Relaxed structures: Zr3PtS6Se2

In Zr3PtS6Se2, every Zr atom was replaced by Nb, Hf or W. Each began in the structure of Zr3PtS6Se2, and the atoms and the lattice relaxed within its symmetry.

Zr3PtS6Se2 (P3m1), relaxed in r2SCAN+rVV10 (VASP):
{"group": "P3m1", "cell": {"a": 3.674, "c": 23.518}, "sites": [["Pt", "1a", 0, 0, 0.0562], ["S", "1a", 0, 0, 0.8797], ["S", "1b", "1/3", "2/3", 0.0056], ["S", "1b", "1/3", "2/3", 0.2435], ["S", "1b", "1/3", "2/3", 0.5052], ["S", "1b", "1/3", "2/3", 0.7569], ["S", "1c", "2/3", "1/3", 0.6279], ["Se", "1a", 0, 0, 0.3738], ["Se", "1c", "2/3", "1/3", 0.1119], ["Zr", "1a", 0, 0, 0.5668], ["Zr", "1c", "2/3", "1/3", 0.304], ["Zr", "1c", "2/3", "1/3", 0.8185]]}

Nb3PtS6Se2 (P3m1), relaxed in rev-vdW-DF2 (VASP):
{"group": "P3m1", "cell": {"a": 3.431, "c": 23.627}, "sites": [["Nb", "1a", 0, 0, 0.5669], ["Nb", "1c", "2/3", "1/3", 0.3059], ["Nb", "1c", "2/3", "1/3", 0.8167], ["Pt", "1a", 0, 0, 0.0553], ["S", "1a", 0, 0, 0.8807], ["S", "1b", "1/3", "2/3", 0.2426], ["S", "1b", "1/3", "2/3", 0.5026], ["S", "1b", "1/3", "2/3", 0.7524], ["S", "1b", "1/3", "2/3", 0.9991], ["S", "1c", "2/3", "1/3", 0.631], ["Se", "1a", 0, 0, 0.3782], ["Se", "1c", "2/3", "1/3", 0.1186]]}

Hf3PtS6Se2 (P3m1), relaxed in rev-vdW-DF2 (VASP):
{"group": "P3m1", "cell": {"a": 3.636, "c": 23.433}, "sites": [["Hf", "1a", 0, 0, 0.5668], ["Hf", "1c", "2/3", "1/3", 0.3049], ["Hf", "1c", "2/3", "1/3", 0.8178], ["Pt", "1a", 0, 0, 0.0558], ["S", "1a", 0, 0, 0.8792], ["S", "1b", "1/3", "2/3", 0.0038], ["S", "1b", "1/3", "2/3", 0.2441], ["S", "1b", "1/3", "2/3", 0.505], ["S", "1b", "1/3", "2/3", 0.756], ["S", "1c", "2/3", "1/3", 0.6282], ["Se", "1a", 0, 0, 0.3749], ["Se", "1c", "2/3", "1/3", 0.1135]]}

W3PtS6Se2 (P3m1), unstable to distortion according to a learned potential, relaxed in rev-vdW-DF2 (VASP):
{"group": "P3m1", "cell": {"a": 3.326, "c": 23.787}, "sites": [["Pt", "1a", 0, 0, 0.0537], ["S", "1a", 0, 0, 0.877], ["S", "1b", "1/3", "2/3", 0.2468], ["S", "1b", "1/3", "2/3", 0.5039], ["S", "1b", "1/3", "2/3", 0.7499], ["S", "1b", "1/3", "2/3", 0.9953], ["S", "1c", "2/3", "1/3", 0.631], ["Se", "1a", 0, 0, 0.3818], ["Se", "1c", "2/3", "1/3", 0.12], ["W", "1a", 0, 0, 0.5674], ["W", "1c", "2/3", "1/3", 0.3096], ["W", "1c", "2/3", "1/3", 0.8135]]}

W3PtS6Se2 (P3m1), held on the lattice of Zr3PtS6Se2, relaxed in r2SCAN+rVV10 (VASP):
{"group": "P3m1", "cell": {"a": 3.674, "c": 23.51}, "sites": [["Pt", "1a", 0, 0, 0.056], ["S", "1a", 0, 0, 0.8722], ["S", "1b", "1/3", "2/3", 0.0052], ["S", "1b", "1/3", "2/3", 0.2509], ["S", "1b", "1/3", "2/3", 0.5107], ["S", "1b", "1/3", "2/3", 0.7593], ["S", "1c", "2/3", "1/3", 0.6236], ["Se", "1a", 0, 0, 0.3712], ["Se", "1c", "2/3", "1/3", 0.1121], ["W", "1a", 0, 0, 0.5673], ["W", "1c", "2/3", "1/3", 0.3058], ["W", "1c", "2/3", "1/3", 0.8159]]}

W3PtS6Se2 (P3m1), held on the lattice of Zr3PtS6Se2, relaxed in rev-vdW-DF2 (VASP):
{"group": "P3m1", "cell": {"a": 3.666, "c": 23.319}, "sites": [["Pt", "1a", 0, 0, 0.0558], ["S", "1a", 0, 0, 0.8732], ["S", "1b", "1/3", "2/3", 0.0038], ["S", "1b", "1/3", "2/3", 0.2499], ["S", "1b", "1/3", "2/3", 0.5095], ["S", "1b", "1/3", "2/3", 0.7581], ["S", "1c", "2/3", "1/3", 0.6246], ["Se", "1a", 0, 0, 0.3728], ["Se", "1c", "2/3", "1/3", 0.1134], ["W", "1a", 0, 0, 0.5672], ["W", "1c", "2/3", "1/3", 0.3059], ["W", "1c", "2/3", "1/3", 0.8158]]}
